Relaxed structures: Cs2GeSe3

One point defect at a time was put into Cs2GeSe3: Ge vacancy; Se vacancy (site 1 of 3); Se vacancy (site 3 of 3). The perfect cell has 36 atoms. Its lattice was held, and the atoms relaxed.

Cs2GeSe3 (C2/m), relaxed in HSE06:
{"group": "C2/m", "cell": {"a": 14.65, "b": 7.508, "c": 10.653, "beta": 125.38}, "sites": [["Cs", "4i", 0.0847, 0, 0.3668], ["Cs", "4i", 0.1941, 0.5, 0.8202], ["Ge", "4i", 0.1156, 0.5, 0.1782], ["Se", "4g", 0, 0.2624, 0], ["Se", "4i", 0.1103, 0.5, 0.3901], ["Se", "4i", 0.2099, 0, 0.7761]]}

Cs2GeSe3 (C2/m), relaxed in PBEsol:
{"group": "C2/m", "cell": {"a": 14.252, "b": 7.338, "c": 10.326, "beta": 124.67}, "sites": [["Cs", "4i", 0.0841, 0, 0.3637], ["Cs", "4i", 0.1953, 0.5, 0.8198], ["Ge", "4i", 0.1169, 0.5, 0.1824], ["Se", "4g", 0, 0.255, 0], ["Se", "4i", 0.1102, 0.5, 0.4003], ["Se", "4i", 0.2049, 0, 0.773]]}

A neutral Ge vacancy in Cs2GeSe3 (C2/m), 36-atom cell, relaxed in HSE06:
35
Lattice="-6.1008 0 8.7328 8.5486 0 8.6188 -7.3247 11.2623 0.057" pbc="T T T"
Se -4.43 7.563 2.104
Cs -1.207 0.021 2.932
Se -0.794 3.681 3.342
Se 1.841 0.093 5.053
Se -5.337 3.736 5.315
Cs 2.144 3.721 5.458
Cs -5.179 7.648 5.658
Se 0.113 0.541 6.565
Se -1.587 7.552 6.866
Cs -2.164 3.948 7.138
Ge -6.708 3.68 7.168
Ge 0.694 7.528 7.213
Cs -2.502 11.196 7.155
Cs -9.367 7.318 7.363
Se 0.982 1.565 8.477
Se -6.011 1.903 8.693
Se -6.157 5.472 8.691
Se 1.329 9.323 8.726
Se 1.306 5.744 8.758
Se -5.975 8.995 8.989
Ge -5.677 10.975 10.118
Ge -5.501 3.718 10.24
Cs 4.556 3.831 10.24
Cs -2.841 0.04 10.287
Ge 1.85 7.547 10.309
Cs -2.865 7.602 10.355
Se 3.9 0.191 10.556
Se -3.227 3.796 10.629
Se 0.268 0.03 11.925
Cs 0.202 3.759 11.87
Cs -7.107 7.494 12.019
Se 0.415 7.575 12.111
Cs 3.075 0.014 14.015
Se -4.027 7.521 14.103
Se -0.444 3.609 15.428

A neutral Ge vacancy in Cs2GeSe3 (C2/m), 36-atom cell, relaxed in PBEsol:
35
Lattice="-5.8717 0 8.4945 8.3798 0 8.4896 -7.1258 11.0068 0.0024" pbc="T T T"
Se -4.23 7.427 2.035
Cs -1.153 0.018 2.864
Se -0.792 3.573 3.365
Se 1.899 0.087 4.881
Se -5.092 3.687 5.083
Cs 2.123 3.624 5.404
Cs -4.985 7.478 5.504
Se 0.123 0.432 6.37
Se -1.554 7.356 6.71
Ge -6.465 3.621 6.938
Cs -2.309 10.936 6.919
Cs -2.034 3.813 6.957
Ge 0.733 7.347 7.025
Cs -9.05 7.177 7.098
Se 0.827 1.553 8.311
Se -5.765 1.818 8.452
Se -5.939 5.418 8.483
Se 1.365 9.168 8.52
Se 1.363 5.556 8.57
Se -5.817 8.76 8.74
Cs -2.63 0.053 9.941
Ge -5.504 10.733 9.893
Ge -5.27 3.635 10.02
Cs 4.525 3.78 10.041
Cs -2.738 7.436 10.118
Ge 1.881 7.387 10.119
Se 3.884 0.212 10.327
Se -2.998 3.724 10.408
Cs 0.308 3.677 11.585
Cs -6.838 7.281 11.723
Se 0.288 0.018 11.802
Se 0.44 7.405 11.92
Cs 3.142 0.024 13.743
Se -3.769 7.342 13.666
Se -0.369 3.543 15.057

A neutral Ge vacancy in Cs2GeSe3 (C2/m), 36-atom cell, relaxed in r2SCAN:
35
Lattice="-5.9311 0 8.6132 8.4799 0 8.6189 -7.2055 11.2338 -0.0028" pbc="T T T"
Se -4.319 7.573 2.041
Cs -1.174 0.013 2.917
Se -0.79 3.653 3.37
Se 1.875 0.095 5.006
Se -5.15 3.751 5.194
Cs 2.161 3.708 5.489
Cs -5.022 7.627 5.593
Se 0.117 0.529 6.498
Se -1.531 7.513 6.793
Ge -6.524 3.687 7.041
Cs -2.332 11.164 7.028
Cs -2.012 3.903 7.051
Ge 0.748 7.504 7.134
Cs -9.103 7.335 7.18
Se 0.909 1.575 8.452
Se -5.843 1.895 8.575
Se -5.989 5.471 8.597
Se 1.366 5.718 8.689
Se 1.362 9.309 8.655
Se -5.861 9.004 8.864
Ge -5.551 10.954 10.036
Cs -2.656 0.04 10.05
Ge -5.331 3.702 10.148
Cs 4.547 3.851 10.185
Ge 1.897 7.533 10.253
Cs -2.765 7.575 10.259
Se 3.906 0.214 10.493
Se -3.063 3.784 10.541
Cs 0.328 3.724 11.728
Cs -6.9 7.423 11.856
Se -6.897 11.232 11.936
Se 0.47 7.539 12.06
Se -3.808 7.502 13.902
Cs 3.174 0.019 13.978
Se -0.321 3.616 15.277

A neutral Se vacancy (site 1 of 3) in Cs2GeSe3 (C2/m), 36-atom cell, relaxed in HSE06:
35
Lattice="-6.1008 0 8.7328 8.5486 0 8.6188 -7.3247 11.2623 0.057" pbc="T T T"
Se -4.444 7.53 1.999
Se -0.806 3.725 3.391
Cs -8.257 11.24 3.55
Se -5.294 3.725 5.342
Cs 2.217 3.718 5.508
Cs -5.101 7.451 5.542
Se -5.235 11.143 5.699
Se -1.656 7.53 6.734
Cs 5.425 0.019 6.96
Ge 0.617 7.569 7.134
Cs -2.084 3.641 7.211
Ge -6.683 3.765 7.18
Cs -9.57 7.451 7.219
Se -8.839 11.107 7.172
Ge 0.762 0.101 7.532
Se -6.101 1.99 8.733
Se 1.224 2.269 8.676
Se -6.101 5.564 8.733
Se 1.224 5.805 8.676
Se 1.224 9.365 8.676
Ge 1.685 0.101 9.819
Cs 4.531 3.641 10.141
Cs -2.632 7.451 10.247
Ge 1.831 7.569 10.218
Ge -5.519 3.765 10.286
Se -3.363 11.107 10.293
Cs -2.977 0.019 10.391
Se -3.248 3.772 10.686
Cs 0.231 3.718 11.844
Se -6.967 11.143 11.767
Cs -7.101 7.451 11.924
Se 0.472 7.551 12.083
Cs -3.944 11.24 13.916
Se -4.125 7.551 14.002
Se -0.405 3.772 15.399

A neutral Se vacancy (site 1 of 3) in Cs2GeSe3 (C2/m), 36-atom cell, relaxed in PBEsol:
35
Lattice="-5.8717 0 8.4945 8.3798 0 8.4896 -7.1258 11.0068 0.0024" pbc="T T T"
Se -4.253 7.347 1.955
Cs -8.064 10.989 3.345
Se -0.813 3.646 3.394
Se -5.059 3.646 5.101
Cs 2.193 3.644 5.405
Cs -4.941 7.294 5.421
Se -5.025 10.907 5.43
Se -1.618 7.347 6.539
Cs 5.371 0.017 6.791
Ge -6.448 3.675 6.941
Ge 0.655 7.395 6.944
Se -8.624 10.854 6.929
Cs -1.96 3.564 7.011
Cs -9.257 7.27 6.986
Ge 0.786 0.084 7.338
Se -5.872 1.883 8.494
Se 1.254 2.25 8.492
Se -5.872 5.486 8.494
Se 1.254 5.617 8.492
Se 1.254 9.208 8.492
Ge 1.722 0.084 9.647
Cs 4.468 3.564 9.973
Ge -5.295 3.675 10.048
Cs -2.486 7.27 10.003
Ge 1.853 7.395 10.04
Se -3.119 10.854 10.06
Cs -2.863 0.017 10.193
Se -3.022 3.68 10.435
Cs 0.316 3.644 11.58
Cs -6.802 7.294 11.568
Se -6.719 10.907 11.559
Se 0.492 7.373 11.907
Se -3.856 7.373 13.572
Cs -3.679 10.989 13.644
Se -0.342 3.68 15.044

A neutral Se vacancy (site 1 of 3) in Cs2GeSe3 (C2/m), 36-atom cell, relaxed in r2SCAN:
35
Lattice="-5.9311 0 8.6132 8.4799 0 8.6189 -7.2055 11.2338 -0.0028" pbc="T T T"
Se -4.338 7.5 1.97
Se -0.809 3.723 3.402
Cs -8.167 11.217 3.367
Se -5.122 3.723 5.211
Cs 2.224 3.725 5.501
Cs -4.994 7.454 5.51
Se -5.09 11.13 5.548
Se -1.593 7.5 6.643
Cs 5.461 0.019 6.881
Ge -6.509 3.753 7.047
Se -8.679 11.074 7.045
Cs -1.949 3.643 7.108
Cs -9.312 7.422 7.075
Ge 0.674 7.545 7.057
Ge 0.806 0.08 7.462
Se -5.931 1.972 8.613
Se 1.274 2.243 8.616
Se -5.931 5.557 8.613
Se 1.274 5.778 8.616
Se 1.274 9.348 8.616
Ge 1.742 0.08 9.77
Cs 4.498 3.643 10.124
Ge -5.354 3.753 10.179
Cs -2.55 7.422 10.152
Ge 1.874 7.545 10.175
Se -3.183 11.074 10.182
Cs -2.912 0.019 10.352
Se -3.087 3.758 10.576
Cs 0.324 3.725 11.731
Cs -6.868 7.454 11.716
Se -6.773 11.13 11.678
Se 0.513 7.529 12.036
Se -3.895 7.529 13.809
Cs -3.696 11.217 13.859
Se -0.296 3.758 15.27

A neutral Se vacancy (site 3 of 3) in Cs2GeSe3 (C2/m), 36-atom cell, relaxed in HSE06:
35
Lattice="-6.1008 0 8.7328 8.5486 0 8.6188 -7.3247 11.2623 0.057" pbc="T T T"
Se -4.462 7.598 2.051
Cs -1.066 0 3.057
Se -0.783 3.678 3.417
Se -5.361 3.786 5.365
Cs 2.167 3.83 5.572
Cs -5.158 7.432 5.629
Se -1.558 0 6.567
Se -1.686 7.512 6.791
Ge 0.8 0 6.917
Cs 5.173 0 7.106
Ge -6.728 3.744 7.219
Cs -2.17 3.676 7.175
Ge 0.597 7.518 7.162
Cs -9.495 7.586 7.232
Se 1.16 1.812 8.74
Se -6.086 1.94 8.715
Se 1.212 5.76 8.73
Se 1.239 9.322 8.658
Se -6.113 5.502 8.787
Se -6.165 9.451 8.797
Cs -2.361 0 9.966
Ge 1.793 0 10.188
Cs 4.512 3.751 10.243
Ge 1.816 7.566 10.246
Ge -5.508 3.697 10.304
Cs -2.813 7.512 10.3
Se 4.095 0 10.553
Se -3.238 3.664 10.727
Cs 0.219 3.75 11.88
Cs -7.106 7.512 11.937
Se 0.502 0 12.123
Se 0.441 7.584 12.093
Se -4.137 7.476 14.041
Cs 3.52 0 14.123
Se -0.462 3.751 15.467

A neutral Se vacancy (site 3 of 3) in Cs2GeSe3 (C2/m), 36-atom cell, relaxed in PBEsol:
35
Lattice="-5.8717 0 8.4945 8.3798 0 8.4896 -7.1258 11.0068 0.0024" pbc="T T T"
Se -4.272 7.424 1.991
Cs -0.977 0 2.955
Se -0.795 3.603 3.415
Se -5.114 3.707 5.119
Cs 2.139 3.72 5.481
Cs -4.987 7.287 5.483
Se -1.478 0 6.381
Se -1.647 7.339 6.601
Ge 0.874 0 6.739
Cs 4.979 0 6.954
Cs -2.037 3.603 6.991
Ge -6.488 3.663 6.97
Ge 0.638 7.344 6.968
Cs -9.163 7.403 6.994
Se -5.853 1.848 8.471
Se -5.887 5.44 8.54
Se 1.239 5.567 8.537
Se 1.273 9.158 8.469
Se 1.214 1.823 8.558
Se -5.912 9.184 8.56
Cs -2.24 0 9.726
Ge 1.823 0 10.017
Ge -5.29 3.621 10.061
Cs 4.455 3.674 10.053
Cs -2.671 7.333 10.055
Ge 1.836 7.386 10.059
Se 4.122 0 10.392
Se -3.018 3.583 10.483
Cs 0.308 3.677 11.601
Cs -6.818 7.33 11.604
Se 0.513 0 11.94
Se 0.459 7.404 11.907
Se -3.86 7.299 13.611
Cs 3.51 0 13.872
Se -0.393 3.668 15.093

A neutral Se vacancy (site 3 of 3) in Cs2GeSe3 (C2/m), 36-atom cell, relaxed in r2SCAN:
35
Lattice="-5.9311 0 8.6132 8.4799 0 8.6189 -7.2055 11.2338 -0.0028" pbc="T T T"
Se -4.361 7.58 2.013
Cs -0.971 0 2.988
Se -0.799 3.678 3.422
Se -5.178 3.787 5.227
Cs 2.162 3.786 5.581
Cs -5.044 7.448 5.578
Se -1.451 0 6.48
Se -1.62 7.484 6.707
Ge 0.894 0 6.845
Cs 5.096 0 7.057
Ge -6.547 3.742 7.076
Cs -2.03 3.679 7.093
Ge 0.658 7.492 7.079
Cs -9.235 7.555 7.09
Se -5.913 1.933 8.588
Se 1.292 9.3 8.59
Se 1.237 1.814 8.684
Se -5.94 5.504 8.661
Se 1.265 5.729 8.663
Se -5.968 9.42 8.682
Cs -2.308 0 9.869
Ge 1.847 0 10.154
Ge -5.351 3.694 10.194
Cs 4.475 3.747 10.208
Cs -2.731 7.487 10.205
Ge 1.854 7.539 10.197
Se 4.141 0 10.538
Se -3.086 3.654 10.629
Cs 0.317 3.753 11.755
Cs -6.889 7.481 11.752
Se 0.475 7.556 12.038
Se 0.537 0 12.076
Se -3.904 7.447 13.843
Cs 3.567 0 14.085
Se -0.346 3.749 15.323
